Relaxed structures: Ta2C

In Ta2C, every Ta atom was replaced by Zr, Mo, Hf or W. Each began in the structure of Ta2C, and the atoms and the lattice relaxed within its symmetry.

Zr2C (P-3m1), relaxed in BEEF-vdW (VASP):
{"group": "P-3m1", "cell": {"a": 3.327, "c": 5.435}, "sites": [["C", "1a", 0, 0, 0], ["Zr", "2d", "1/3", "2/3", 0.2344]]}

Hf2C (P-3m1), relaxed in BEEF-vdW (VASP):
{"group": "P-3m1", "cell": {"a": 3.281, "c": 5.309}, "sites": [["C", "1a", 0, 0, 0], ["Hf", "2d", "1/3", "2/3", 0.2384]]}

W2C (P-3m1), relaxed in BEEF-vdW (VASP):
{"group": "P-3m1", "cell": {"a": 3.058, "c": 4.694}, "sites": [["C", "1a", 0, 0, 0], ["W", "2d", "1/3", "2/3", 0.2547]]}

W2C (P-3m1), relaxed in LDA (SIESTA):
{"group": "P-3m1", "cell": {"a": 3.019, "c": 4.625}, "sites": [["C", "1a", 0, 0, 0], ["W", "2d", "1/3", "2/3", 0.2555]]}

Hf2C (P-3m1), held on the lattice of Ta2C, relaxed in BEEF-vdW (VASP):
{"group": "P-3m1", "cell": {"a": 3.121, "c": 4.963}, "sites": [["C", "1a", 0, 0, 0], ["Hf", "2d", "1/3", "2/3", 0.2527]]}
